Relaxed structures from a DFT study of C on Al's site in AlF3 (R-3c)

They can include metastable forms and reference structures, such as a clean host or a free molecule. Learned potentials proposed many of the starting structures, and made any amorphous part.

A periodic cell (Al37CF114, charge -1), relaxed in r2SCAN:
152
Lattice="0 0 -12.4844 7.326 9.8692 4.1615 12.21 -1.4099 -4.1615" pbc="T T T"
F 12.244 -0.041 -15.646
Al 12.185 1.467 -14.531
F 13.637 1.002 -13.607
F 6.348 0.33 -13.503
F 11.211 0.414 -13.459
F 8.766 1.062 -13.531
F 11.835 2.849 -13.473
Al 4.875 0.006 -12.478
Al 9.77 0.007 -12.479
Al 12.219 4.267 -12.459
F 18.26 8.027 -11.582
F 8.344 -0.371 -11.464
F 15.677 3.885 -11.461
F 15.728 7.423 -11.461
F 10.779 -1.062 -11.447
F 3.484 -0.347 -11.429
F 5.337 1.404 -11.427
F 10.165 1.414 -11.42
F 8.344 3.166 -11.433
F 13.232 3.184 -11.44
F 5.899 3.883 -11.449
F 10.797 3.895 -11.413
F 12.652 5.659 -11.435
Al 4.885 2.813 -10.413
Al 9.768 2.831 -10.381
Al 14.665 2.816 -10.423
Al 17.12 7.003 -10.406
Al 12.198 7.058 -10.387
F 6.92 -0.001 -9.369
F 11.787 0.004 -9.37
F 3.878 1.739 -9.372
F 8.751 1.752 -9.354
F 13.637 1.764 -9.387
F 6.312 2.485 -9.359
F 4.431 4.202 -9.366
F 14.247 4.232 -9.379
F 6.32 5.847 -9.41
F 11.205 5.963 -9.377
F 16.083 5.989 -9.366
F 8.755 6.69 -9.373
F 13.643 6.707 -9.357
F 11.801 8.466 -9.365
F 16.768 8.469 -9.422
F 2.035 -0.034 -9.338
F 11.184 2.451 -9.328
F 9.352 4.226 -9.341
Al 4.908 5.627 -8.361
Al 2.442 1.378 -8.349
Al 7.315 1.414 -8.328
Al 12.239 1.389 -8.31
Al 14.648 5.632 -8.324
Al 9.758 5.67 -8.32
F 3.454 0.348 -7.276
F 13.264 0.336 -7.323
F 8.343 0.357 -7.286
F 1.004 1.081 -7.296
F 5.896 1.058 -7.285
F 2.837 2.818 -7.325
F 7.734 2.815 -7.28
F 12.633 2.814 -7.281
F 10.777 4.546 -7.299
F 5.877 4.553 -7.28
F 15.667 4.554 -7.312
F 8.338 5.291 -7.275
F 13.223 5.29 -7.286
F 5.303 7.029 -7.29
F 10.302 6.988 -7.255
F 15.079 7.036 -7.284
F 13.239 8.796 -7.286
F 10.837 1.007 -7.211
F 8.336 8.574 -7.178
Al 7.308 4.236 -6.252
Al 12.2 4.229 -6.25
Al 9.733 8.425 -6.281
Al 0.008 0.004 -6.246
Al 4.876 -0.012 -6.243
Al 9.746 -0.025 -6.247
Al 14.654 8.446 -6.241
F 16.643 5.66 -5.268
F 6.302 -0.35 -5.199
F 4.472 1.403 -5.208
F 9.393 1.4 -5.184
F 14.258 1.431 -5.237
F 6.306 3.16 -5.2
F 11.185 3.17 -5.207
F 3.875 3.874 -5.222
F 8.736 3.882 -5.217
F 13.628 3.884 -5.199
F 6.902 5.637 -5.2
F 11.792 5.634 -5.2
F 13.648 7.381 -5.203
F 18.521 7.406 -5.218
F 6.339 8.105 -5.225
F 11.209 8.122 -5.209
F 16.085 8.116 -5.196
F 8.852 7.305 -5.091
F 11.138 -0.476 -5.03
Al 4.87 2.809 -4.152
Al 14.662 2.8 -4.19
Al 9.749 2.862 -4.163
Al 7.36 7.046 -4.17
Al 17.112 7.02 -4.167
Al 12.197 7.059 -4.174
C 10.83 -0.462 -3.576
F 2.954 0.017 -3.198
F 10.149 4.31 -3.164
F 5.893 6.716 -3.152
F 7.72 0.004 -3.126
F 5.897 1.755 -3.114
F 13.237 2.412 -3.137
F 3.456 2.472 -3.122
F 8.327 2.48 -3.129
F 5.306 4.232 -3.134
F 15.043 4.212 -3.127
F 8.294 5.978 -3.063
F 13.22 5.994 -3.121
F 10.784 6.728 -3.106
F 15.666 6.695 -3.134
F 17.503 8.446 -3.116
F 7.736 8.469 -3.129
F 12.646 8.464 -3.133
F 10.789 1.983 -3.023
Al 7.322 1.41 -2.072
Al 4.894 5.648 -2.1
Al 14.657 5.636 -2.092
Al 9.758 5.666 -2.069
Al 2.449 1.345 -2.047
F 1.582 0.296 -1.081
F 3.979 1.117 -1.065
F 6.321 5.294 -1.061
F 16.085 5.279 -1.058
F 11.202 8.769 -1.071
F 16.039 8.801 -1.073
F 8.767 9.536 -1.06
F 6.927 2.825 -1.032
F 3.884 4.596 -1.047
F 8.776 4.565 -1.03
F 13.64 4.587 -1.038
F 11.198 5.304 -1.032
F 14.242 7.04 -1.03
F 9.35 7.062 -1.037
Al 7.336 4.251 0.011
Al 9.768 8.473 0.013
Al 14.643 8.46 0.005
F 5.887 7.264 0.89
F 3.469 3.155 1.021
F 7.765 5.644 1.038
F 10.797 7.389 1.031
F 8.346 8.11 1.012
F 13.239 8.105 1.056
Al 7.294 7.083 2.096
F 6.633 8.334 2.977

A periodic cell (Al37CF114, charge -3, atomic moments summing to 1.2 μB), relaxed in r2SCAN:
152
Lattice="0 0 -12.4844 7.326 9.8692 4.1615 12.21 -1.4099 -4.1615" pbc="T T T"
C 12.852 -0.095 -15.634
Al 12.185 1.365 -14.592
F 6.326 0.35 -13.503
F 11.15 0.388 -13.451
F 8.731 1.075 -13.5
F 11.771 2.827 -13.532
F 13.638 1.163 -13.401
Al 4.865 -0.006 -12.488
Al 9.746 -0.016 -12.474
Al 12.209 4.214 -12.508
F 2.013 1.254 -11.537
F 13.23 3.171 -11.456
F 10.775 3.894 -11.458
F 15.671 3.878 -11.451
F 12.626 5.632 -11.464
F 10.769 -1.069 -11.422
F 8.34 -0.299 -11.376
F 5.287 1.406 -11.423
F 10.159 1.41 -11.417
F 8.341 3.17 -11.433
F 5.92 3.882 -11.412
F 15.556 7.324 -11.413
F 17.845 8.332 -11.334
Al 4.88 2.825 -10.387
Al 9.773 2.827 -10.397
Al 14.66 2.813 -10.415
Al 12.209 7.05 -10.425
Al 17.124 7.127 -10.446
F 11.791 0.006 -9.389
F 3.866 1.76 -9.36
F 8.749 1.768 -9.353
F 13.628 1.769 -9.382
F 11.234 2.505 -9.41
F 9.356 4.23 -9.362
F 14.239 4.232 -9.382
F 6.326 5.861 -9.39
F 11.202 5.974 -9.388
F 16.095 5.981 -9.374
F 8.759 6.697 -9.365
F 13.638 6.7 -9.381
F 11.825 8.457 -9.394
F 2.062 -0.052 -9.295
F 6.897 -0.013 -9.341
F 6.312 2.455 -9.343
F 4.463 4.213 -9.323
F 16.557 8.415 -9.22
Al 14.673 5.648 -8.351
Al 2.424 1.406 -8.341
Al 7.342 1.392 -8.296
Al 12.194 1.401 -8.321
Al 4.916 5.667 -8.324
Al 9.759 5.663 -8.323
F 10.681 1.138 -7.429
F 8.34 0.326 -7.276
F 3.469 0.361 -7.273
F 13.237 0.358 -7.342
F 1.014 1.06 -7.27
F 5.901 1.059 -7.267
F 7.731 2.818 -7.265
F 12.629 2.818 -7.296
F 10.782 4.526 -7.32
F 5.885 4.566 -7.254
F 15.663 4.563 -7.307
F 8.339 5.274 -7.278
F 13.227 5.291 -7.308
F 5.289 7.05 -7.274
F 15.072 7.041 -7.278
F 13.282 8.805 -7.316
F 2.889 2.797 -7.246
F 10.302 6.935 -7.218
F 8.333 8.489 -7.182
F 10.903 9.359 -7.243
Al 12.2 4.218 -6.263
Al 9.717 8.407 -6.263
Al 4.884 -0.016 -6.237
Al 9.842 0.01 -6.207
Al 7.318 4.235 -6.229
Al 14.659 8.456 -6.236
Al 19.532 8.458 -6.246
F 11.248 -0.026 -5.329
F 6.306 -0.356 -5.193
F 4.479 1.403 -5.199
F 14.257 1.43 -5.245
F 9.227 1.475 -5.24
F 6.303 3.162 -5.182
F 11.176 3.174 -5.212
F 3.869 3.888 -5.189
F 8.74 3.921 -5.181
F 13.636 3.895 -5.231
F 6.891 5.635 -5.19
F 11.798 5.625 -5.211
F 16.642 5.666 -5.248
F 13.637 7.383 -5.212
F 18.521 7.391 -5.218
F 6.306 8.113 -5.175
F 11.193 8.094 -5.175
F 16.078 8.104 -5.202
F 8.841 7.295 -5.067
Al 9.748 2.799 -4.173
Al 14.624 2.807 -4.17
Al 12.198 7.044 -4.172
Al 7.328 7.058 -4.173
Al 4.862 2.808 -4.138
Al 17.113 7.044 -4.146
F 2.992 0.051 -3.291
F 15.079 4.268 -3.166
F 17.502 8.465 -3.156
F 7.723 0.002 -3.105
F 5.89 1.755 -3.103
F 10.715 1.799 -3.085
F 3.448 2.475 -3.112
F 8.302 2.5 -3.108
F 13.227 2.598 -3.085
F 5.3 4.229 -3.112
F 10.155 4.243 -3.136
F 8.287 5.965 -3.068
F 13.219 5.984 -3.131
F 5.893 6.701 -3.117
F 10.783 6.689 -3.114
F 15.661 6.714 -3.129
F 7.736 8.454 -3.109
F 12.644 8.454 -3.133
Al 2.404 1.327 -2.061
Al 7.321 1.415 -2.065
Al 4.875 5.649 -2.08
Al 9.751 5.637 -2.082
Al 14.663 5.641 -2.095
F 1.612 0.092 -1.277
F 3.941 1.091 -1.06
F 3.86 4.598 -1.051
F 13.64 4.58 -1.054
F 11.194 5.295 -1.051
F 16.08 5.277 -1.056
F 14.232 7.05 -1.065
F 11.194 8.746 -1.1
F 8.754 9.518 -1.063
F 6.906 2.836 -1.018
F 8.761 4.568 -1.022
F 6.302 5.295 -1.034
F 9.355 7.047 -1.047
F 16.07 8.817 -1.048
Al 7.329 4.261 0.03
Al 14.688 8.45 0.003
Al 9.764 8.474 0.007
F 5.883 7.279 0.912
F 3.511 3.262 1.041
F 10.783 7.386 1.024
F 8.339 8.1 1
F 13.203 8.114 1.006
F 7.755 5.656 1.053
Al 7.285 7.129 2.133
F 6.606 8.355 3.024

A periodic cell (Al37CF114, charge -2, atomic moments summing to 0.7 μB), relaxed in r2SCAN:
152
Lattice="0 0 -12.4844 7.326 9.8692 4.1615 12.21 -1.4099 -4.1615" pbc="T T T"
C 12.702 -0.23 -15.749
Al 12.126 1.39 -14.554
F 6.332 0.347 -13.503
F 11.156 0.344 -13.484
F 13.594 1.05 -13.509
F 8.749 1.076 -13.51
F 11.779 2.829 -13.533
Al 4.876 -0.001 -12.485
Al 9.73 -0.022 -12.465
Al 12.205 4.24 -12.49
F 1.763 1.203 -11.65
F 13.223 3.174 -11.464
F 10.77 3.898 -11.459
F 15.668 3.889 -11.461
F 12.63 5.645 -11.453
F 10.772 -1.068 -11.433
F 8.328 -0.296 -11.375
F 5.298 1.41 -11.425
F 10.172 1.414 -11.441
F 8.335 3.167 -11.435
F 5.902 3.888 -11.424
F 15.587 7.343 -11.415
F 17.912 8.311 -11.294
Al 4.889 2.825 -10.388
Al 9.767 2.825 -10.401
Al 14.659 2.834 -10.418
Al 12.212 7.064 -10.413
Al 17.123 7.113 -10.435
F 11.791 0.01 -9.396
F 3.849 1.764 -9.372
F 8.756 1.76 -9.357
F 13.631 1.78 -9.396
F 11.224 2.503 -9.408
F 9.351 4.232 -9.367
F 14.237 4.242 -9.381
F 6.323 5.87 -9.394
F 11.198 5.987 -9.382
F 16.094 5.983 -9.371
F 8.752 6.712 -9.363
F 13.639 6.711 -9.368
F 11.81 8.464 -9.376
F 2.062 -0.026 -9.3
F 6.9 -0.014 -9.329
F 6.312 2.455 -9.34
F 4.453 4.215 -9.342
F 16.563 8.421 -9.236
Al 2.438 1.403 -8.315
Al 7.353 1.391 -8.289
Al 12.2 1.409 -8.335
Al 4.915 5.666 -8.333
Al 9.751 5.663 -8.336
Al 14.672 5.654 -8.342
F 13.253 0.364 -7.367
F 10.715 1.12 -7.403
F 8.365 0.333 -7.264
F 3.474 0.366 -7.265
F 1.009 1.071 -7.279
F 5.911 1.06 -7.262
F 2.854 2.827 -7.294
F 7.744 2.825 -7.271
F 12.623 2.823 -7.297
F 5.882 4.564 -7.267
F 10.775 4.556 -7.311
F 15.661 4.564 -7.299
F 8.331 5.294 -7.286
F 13.229 5.29 -7.295
F 5.288 7.048 -7.278
F 10.236 6.99 -7.25
F 15.073 7.05 -7.273
F 13.256 8.805 -7.291
F 10.858 9.444 -7.243
F 8.32 8.699 -7.113
Al 12.195 4.223 -6.263
Al 4.898 -0.017 -6.232
Al 9.87 0.014 -6.184
Al 7.317 4.243 -6.243
Al 9.73 8.414 -6.244
Al 14.655 8.457 -6.225
Al 19.532 8.456 -6.245
F 11.279 0.021 -5.259
F 14.256 1.405 -5.252
F 6.323 -0.355 -5.193
F 4.485 1.403 -5.2
F 9.24 1.476 -5.234
F 6.316 3.165 -5.191
F 11.173 3.172 -5.21
F 3.876 3.884 -5.215
F 8.742 3.935 -5.189
F 13.619 3.871 -5.209
F 6.888 5.643 -5.2
F 11.793 5.63 -5.211
F 16.645 5.663 -5.238
F 13.64 7.377 -5.204
F 18.522 7.397 -5.212
F 6.307 8.111 -5.171
F 11.196 8.099 -5.188
F 16.082 8.113 -5.188
F 8.819 7.311 -5.103
Al 4.879 2.817 -4.155
Al 9.735 2.816 -4.183
Al 14.64 2.792 -4.189
Al 12.203 7.045 -4.168
Al 7.324 7.054 -4.168
Al 17.115 7.05 -4.139
F 3.006 0.044 -3.3
F 7.735 0.009 -3.105
F 5.894 1.76 -3.107
F 10.722 1.777 -3.101
F 13.2 2.414 -3.144
F 3.461 2.484 -3.126
F 8.312 2.505 -3.106
F 5.301 4.237 -3.122
F 10.171 4.23 -3.127
F 15.026 4.213 -3.134
F 8.297 5.961 -3.086
F 13.216 5.98 -3.125
F 5.895 6.708 -3.113
F 10.778 6.691 -3.123
F 15.663 6.694 -3.131
F 7.744 8.458 -3.116
F 12.646 8.456 -3.135
F 17.519 8.461 -3.121
Al 2.438 1.329 -2.124
Al 7.322 1.417 -2.067
Al 9.751 5.637 -2.085
Al 14.658 5.639 -2.089
Al 4.879 5.654 -2.082
F 1.589 0.15 -1.3
F 3.934 1.093 -1.056
F 13.63 4.575 -1.052
F 16.077 5.274 -1.062
F 9.352 7.045 -1.052
F 14.245 7.052 -1.057
F 11.2 8.744 -1.1
F 8.76 9.523 -1.067
F 6.909 2.834 -1.02
F 3.866 4.59 -1.045
F 8.761 4.566 -1.026
F 6.304 5.297 -1.037
F 11.194 5.299 -1.049
F 16.104 8.824 -1.024
Al 7.326 4.263 0.027
Al 9.766 8.465 -0.003
Al 14.695 8.457 0.006
F 5.887 7.291 0.921
F 3.473 3.189 1.035
F 10.789 7.394 1.027
F 8.346 8.108 1.002
F 13.217 8.123 1.02
F 7.752 5.659 1.054
Al 7.282 7.133 2.127
F 6.644 8.371 3.037

A periodic cell (Al37CF114, atomic moments summing to 0.8 μB), relaxed in r2SCAN:
152
Lattice="0 0 -12.4844 7.326 9.8692 4.1615 12.21 -1.4099 -4.1615" pbc="T T T"
F 12.72 -0.262 -15.605
Al 12.157 1.511 -14.486
F 11.213 0.332 -13.55
F 13.605 1.031 -13.558
F 6.365 0.33 -13.487
F 8.784 1.058 -13.526
F 11.755 2.87 -13.477
F 16.097 5.27 -13.511
Al 4.892 0.024 -12.489
Al 9.768 -0.002 -12.475
Al 12.216 4.279 -12.435
F 10.793 -1.069 -11.468
F 8.339 -0.369 -11.462
F 10.197 1.414 -11.456
F 3.429 -0.339 -11.436
F 5.311 1.396 -11.407
F 3.46 3.145 -11.428
F 8.353 3.163 -11.436
F 13.228 3.176 -11.435
F 5.9 3.879 -11.428
F 10.78 3.916 -11.421
F 15.678 3.904 -11.418
F 12.652 5.657 -11.402
F 15.762 7.423 -11.447
F 18.287 8.307 -11.441
Al 4.896 2.816 -10.384
Al 9.776 2.822 -10.388
Al 14.656 2.821 -10.388
Al 12.215 7.075 -10.383
Al 17.041 6.95 -10.328
F 2.014 -0.006 -9.389
F 6.917 -0.004 -9.358
F 11.799 0.005 -9.388
F 3.857 1.734 -9.366
F 8.763 1.749 -9.363
F 13.642 1.752 -9.365
F 11.228 2.487 -9.392
F 6.315 5.869 -9.382
F 16.728 8.442 -9.397
F 6.316 2.463 -9.337
F 4.437 4.193 -9.328
F 9.357 4.225 -9.343
F 14.213 4.223 -9.342
F 16.061 5.922 -9.318
F 11.193 6.016 -9.333
F 8.735 6.71 -9.35
F 13.641 6.703 -9.332
F 11.811 8.478 -9.35
Al 2.448 1.411 -8.313
Al 7.349 1.395 -8.297
Al 12.21 1.399 -8.311
Al 4.909 5.618 -8.327
Al 14.612 5.613 -8.276
Al 9.739 5.653 -8.328
C 7.333 9.862 -7.795
F 10.723 1.113 -7.374
F 3.459 0.33 -7.295
F 8.344 0.326 -7.267
F 13.225 0.343 -7.291
F 1.012 1.057 -7.306
F 5.899 1.054 -7.275
F 2.845 2.83 -7.299
F 7.747 2.819 -7.265
F 12.608 2.831 -7.282
F 10.765 4.623 -7.252
F 15.643 4.551 -7.261
F 8.327 5.3 -7.266
F 15.061 7.04 -7.275
F 5.327 7.067 -7.274
F 10.117 7.111 -7.283
F 8.085 8.844 -7.281
F 13.204 8.8 -7.257
F 5.885 4.57 -7.245
F 13.2 5.3 -7.241
Al 4.89 -0.006 -6.228
Al 9.83 0.019 -6.223
Al 7.324 4.22 -6.225
Al 12.19 4.214 -6.221
Al 9.886 8.455 -6.165
Al 14.652 8.453 -6.227
F 6.314 -0.346 -5.182
F 11.205 -0.094 -5.229
F 4.471 1.41 -5.199
F 14.25 1.382 -5.189
F 9.259 1.465 -5.22
F 6.309 3.169 -5.171
F 11.176 3.162 -5.187
F 3.873 3.879 -5.193
F 8.746 3.931 -5.166
F 13.618 3.857 -5.171
F 11.8 5.635 -5.171
F 6.908 5.66 -5.205
F 16.655 5.654 -5.232
F 8.751 7.438 -5.233
F 13.661 7.368 -5.181
F 18.52 7.389 -5.227
F 6.321 8.128 -5.226
F 11.266 8.122 -5.156
F 16.086 8.111 -5.205
Al 9.745 2.808 -4.166
Al 14.659 2.781 -4.167
Al 7.332 7.043 -4.152
Al 17.107 7.048 -4.151
Al 4.87 2.808 -4.128
Al 12.258 7.021 -4.114
F 2.939 0.025 -3.216
F 7.762 0.006 -3.104
F 5.904 1.748 -3.1
F 10.792 1.723 -3.112
F 13.205 2.374 -3.124
F 3.444 2.48 -3.107
F 8.349 2.487 -3.083
F 5.3 4.236 -3.109
F 10.201 4.208 -3.094
F 15.036 4.184 -3.091
F 8.363 5.989 -3.137
F 13.235 5.954 -3.081
F 5.892 6.708 -3.133
F 10.797 6.696 -3.114
F 15.669 6.675 -3.12
F 12.66 8.447 -3.099
F 7.743 8.464 -3.144
F 17.513 8.454 -3.13
Al 2.437 1.345 -2.064
Al 7.329 1.415 -2.062
Al 4.882 5.639 -2.066
Al 9.778 5.636 -2.066
Al 14.679 5.622 -2.059
Al 7.33 9.867 -2.073
F 1.652 0.209 -1.07
F 3.974 1.118 -1.059
F 11.201 8.772 -1.07
F 8.765 9.517 -1.066
F 6.924 2.82 -1.013
F 3.877 4.575 -1.018
F 8.761 4.576 -1.035
F 13.643 4.572 -1.009
F 6.318 5.296 -1.039
F 11.212 5.32 -1.019
F 9.356 7.049 -1.044
F 14.274 7.037 -1.01
F 16.103 8.819 -1.028
Al 7.333 4.249 0.026
Al 9.768 8.464 0.01
Al 14.686 8.478 -0.006
F 5.889 7.311 0.945
F 10.809 7.404 1.039
F 8.347 8.11 1.032
F 7.759 5.645 1.057
F 13.282 8.104 1.07
Al 7.282 7.086 2.099
F 6.69 8.334 3.09

A periodic cell (Al37CF114, charge +1), relaxed in r2SCAN:
152
Lattice="0 0 -12.4844 7.326 9.8692 4.1615 12.21 -1.4099 -4.1615" pbc="T T T"
F 12.929 0.099 -15.424
Al 12.276 1.404 -14.573
F 6.245 0.348 -13.564
F 11.209 0.347 -13.524
F 8.732 1.026 -13.532
F 11.789 2.821 -13.536
F 16.136 5.288 -13.517
F 13.664 1.187 -13.373
Al 4.851 -0.027 -12.499
Al 9.795 0.002 -12.504
Al 12.222 4.203 -12.5
F 18.557 8.307 -11.788
F 10.779 -1.092 -11.46
F 8.34 -0.398 -11.505
F 5.238 1.379 -11.472
F 8.34 3.104 -11.488
F 5.91 3.856 -11.459
F 10.765 3.892 -11.478
F 15.789 7.411 -11.468
F 10.19 1.391 -11.448
F 3.452 3.156 -11.444
F 13.235 3.153 -11.433
F 15.681 3.906 -11.425
F 12.618 5.62 -11.445
Al 4.876 2.8 -10.413
Al 9.775 2.815 -10.432
Al 14.656 2.805 -10.395
Al 12.23 7.032 -10.421
Al 16.998 6.908 -10.29
F 2.031 -0.023 -9.397
F 6.916 -0.006 -9.398
F 11.81 0 -9.383
F 3.866 1.735 -9.371
F 8.762 1.762 -9.384
F 6.311 2.453 -9.391
F 11.239 2.52 -9.432
F 4.48 4.209 -9.356
F 9.344 4.243 -9.396
F 6.341 5.946 -9.383
F 11.188 6.002 -9.36
F 8.726 6.716 -9.383
F 13.647 6.671 -9.362
F 11.791 8.438 -9.375
F 16.761 8.434 -9.449
F 13.664 1.729 -9.336
F 14.198 4.194 -9.334
F 16.052 5.862 -9.311
Al 2.443 1.432 -8.317
Al 7.338 1.401 -8.34
Al 12.177 1.43 -8.348
Al 4.892 5.606 -8.321
Al 9.778 5.624 -8.333
Al 14.591 5.584 -8.272
C 7.316 9.132 -8.3
F 7.912 8.268 -7.456
F 10.678 1.148 -7.444
F 3.465 0.317 -7.307
F 8.32 0.324 -7.305
F 13.197 0.356 -7.251
F 1.033 1.029 -7.281
F 5.898 1.059 -7.303
F 7.755 2.833 -7.317
F 12.618 2.822 -7.292
F 5.922 4.598 -7.274
F 10.771 4.588 -7.27
F 8.344 5.317 -7.308
F 13.172 5.303 -7.257
F 15.051 7.021 -7.294
F 5.343 7.097 -7.302
F 10.15 7.076 -7.266
F 13.188 8.786 -7.276
F 10.697 9.465 -7.31
F 2.916 2.798 -7.226
F 15.631 4.538 -7.242
Al 9.795 0.056 -6.277
Al 7.378 4.229 -6.255
Al 14.656 8.446 -6.254
Al 4.893 0.007 -6.247
Al 12.197 4.206 -6.218
Al 9.937 8.42 -6.105
F 11.223 -0.124 -5.396
F 9.26 1.467 -5.252
F 6.32 8.116 -5.255
F 6.314 -0.343 -5.194
F 4.481 1.442 -5.23
F 14.208 1.373 -5.191
F 11.203 3.142 -5.207
F 6.365 3.169 -5.229
F 3.91 3.931 -5.211
F 8.785 3.921 -5.199
F 13.66 3.873 -5.219
F 11.807 5.634 -5.175
F 16.694 5.62 -5.193
F 6.937 5.66 -5.224
F 8.773 7.427 -5.217
F 13.687 7.365 -5.174
F 18.537 7.367 -5.209
F 16.097 8.105 -5.236
F 11.329 8.128 -5.145
Al 9.784 2.783 -4.162
Al 4.948 2.854 -4.217
Al 7.333 7.037 -4.15
Al 17.096 7.057 -4.172
Al 14.646 2.819 -4.141
Al 12.285 7.002 -4.101
F 5.9 1.748 -3.162
F 3.499 2.546 -3.175
F 17.508 8.454 -3.155
F 7.754 -0.025 -3.122
F 10.807 1.733 -3.133
F 8.344 2.466 -3.117
F 13.237 2.593 -3.089
F 5.345 4.241 -3.14
F 10.202 4.218 -3.137
F 15.142 4.231 -3.128
F 13.257 5.928 -3.088
F 8.36 5.99 -3.132
F 5.881 6.704 -3.144
F 10.802 6.7 -3.12
F 15.687 6.692 -3.118
F 12.658 8.422 -3.06
F 7.741 8.451 -3.138
F 2.709 0.001 -3.018
Al 2.489 1.561 -2.192
Al 7.325 1.383 -2.111
Al 4.883 5.622 -2.073
Al 9.791 5.612 -2.089
Al 14.698 5.609 -2.067
Al 7.321 9.862 -2.086
F 6.87 2.776 -1.076
F 3.875 4.525 -1.051
F 8.756 4.525 -1.09
F 11.221 5.295 -1.051
F 16.112 8.819 -1.052
F 3.706 0.994 -1.024
F 13.685 4.558 -1.017
F 6.322 5.275 -1.045
F 9.36 7.027 -1.027
F 14.29 7.029 -1.03
F 11.183 8.865 -0.989
F 8.74 9.504 -1.023
F 0.922 -0.026 -0.546
Al 7.33 4.148 -0.057
Al 9.751 8.45 0.005
Al 14.691 8.465 -0.036
F 7.816 5.538 0.98
F 5.918 7.363 1.05
F 10.784 7.419 1.048
F 13.283 8.072 1.039
F 8.307 8.079 1.074
Al 7.351 6.874 1.965
F 6.696 8.41 3.188

A periodic cell (Al15CF48, charge -1), relaxed in r2SCAN:
64
Lattice="-4.884 -8.4593 0 -9.768 0 0 -4.884 -2.8198 -8.323" pbc="T T T"
C -9.797 -11.242 -8.268
F -14.223 -9.871 -7.275
F -16.085 -8.122 -7.273
F -11.198 -8.121 -7.292
F -13.64 -7.389 -7.279
F -8.758 -7.371 -7.287
F -11.756 -5.662 -7.275
F -6.903 -5.636 -7.292
F -8.778 -3.9 -7.276
F -11.195 -3.162 -7.288
F -9.241 -9.844 -7.239
F -13.674 -4.034 -7.203
F -6.417 -3.046 -7.228
Al -9.764 -8.468 -6.25
Al -12.225 -4.234 -6.252
Al -7.314 -4.216 -6.252
Al -14.649 -8.459 -6.245
F -15.659 -9.522 -5.205
F -10.78 -9.537 -5.209
F -13.221 -8.805 -5.208
F -8.336 -8.777 -5.172
F -15.064 -7.051 -5.206
F -10.182 -7.049 -5.206
F -13.183 -5.328 -5.156
F -8.331 -5.299 -5.208
F -10.775 -4.571 -5.209
F -5.88 -4.572 -5.212
F -12.633 -2.81 -5.212
F -7.769 -2.838 -5.158
Al -14.643 -5.642 -4.16
Al -9.765 -5.635 -4.159
Al -12.205 -1.412 -4.162
Al -7.326 -1.41 -4.157
F -11.744 -8.441 -3.18
F -6.337 -5.955 -3.162
F -11.204 -2.532 -3.189
F -6.899 -8.463 -3.123
F -13.646 -6.713 -3.116
F -8.749 -6.709 -3.124
F -11.198 -5.979 -3.122
F -9.342 -4.224 -3.123
F -4.465 -4.226 -3.119
F -6.307 -2.474 -3.117
F -3.867 -1.751 -3.114
F -8.756 -1.743 -3.121
Al -12.207 -7.072 -2.071
Al -7.305 -7.043 -2.071
Al -9.79 -2.803 -2.07
Al -4.879 -2.818 -2.08
F -13.066 -8.212 -1.092
F -10.718 -7.362 -1.059
F -5.878 -7.217 -1.075
F -7.787 -5.609 -1.058
F -10.772 -3.954 -1.05
F -10.38 -1.496 -1.108
F -8.324 -8.12 -1.039
F -12.632 -5.647 -1.036
F -5.894 -3.885 -1.048
F -3.448 -3.162 -1.046
F -8.341 -3.149 -1.036
F -5.298 -1.407 -1.047
Al -9.763 -8.455 -0.004
Al -12.203 -4.235 -0.007
Al -7.331 -4.224 -0.007

A periodic cell (Al15CF48, charge -2, atomic moments summing to 0.6 μB), relaxed in r2SCAN:
64
Lattice="-4.884 -8.4593 0 -9.768 0 0 -4.884 -2.8198 -8.323" pbc="T T T"
C -11.543 -10.384 -7.727
F -14.275 -9.889 -7.313
F -16.058 -8.12 -7.299
F -11.101 -7.961 -7.292
F -13.605 -7.411 -7.306
F -8.696 -7.259 -7.268
F -6.845 -5.668 -7.313
F -11.701 -5.639 -7.329
F -8.707 -3.896 -7.341
F -6.209 -3.282 -7.344
F -11.178 -3.181 -7.299
F -9.062 -9.714 -7.229
F -13.69 -4.178 -7.193
Al -14.629 -8.474 -6.279
Al -9.674 -8.467 -6.288
Al -7.29 -4.291 -6.274
Al -12.279 -4.236 -6.308
F -13.192 -8.829 -5.261
F -7.661 -2.84 -5.269
F -15.638 -9.527 -5.233
F -10.712 -9.518 -5.213
F -15.039 -7.074 -5.221
F -10.156 -7.055 -5.203
F -8.353 -5.29 -5.244
F -10.795 -4.577 -5.236
F -5.9 -4.641 -5.174
F -12.644 -2.801 -5.245
F -8.278 -8.701 -5.105
F -13.133 -5.37 -5.114
Al -12.157 -9.868 -4.207
Al -14.598 -5.681 -4.161
Al -9.802 -5.638 -4.181
Al -12.185 -1.426 -4.193
F -11.185 -2.584 -3.276
F -11.702 -8.451 -3.23
F -8.711 -6.679 -3.168
F -9.34 -4.24 -3.156
F -6.27 -2.494 -3.168
F -8.704 -1.801 -3.207
F -6.849 -8.492 -3.112
F -13.634 -6.759 -3.128
F -11.199 -6.01 -3.118
F -6.243 -6.046 -3.069
F -4.44 -4.247 -3.14
F -3.848 -1.766 -3.136
Al -7.337 -7.094 -2.09
Al -9.78 -2.794 -2.098
Al -4.858 -2.83 -2.109
Al -12.23 -7.137 -2.044
F -8.449 -8.182 -1.198
F -10.401 -1.532 -1.206
F -13.048 -8.277 -1.141
F -10.72 -7.355 -1.064
F -12.644 -5.649 -1.062
F -7.733 -5.648 -1.062
F -10.76 -4.008 -1.103
F -5.876 -3.909 -1.11
F -8.316 -3.196 -1.093
F -3.426 -3.164 -1.079
F -5.322 -1.45 -1.057
F -6.06 -7.481 -0.849
Al -12.181 -4.254 -0.045
Al -7.299 -4.199 -0.026
Al -4.909 -0.02 -0.032
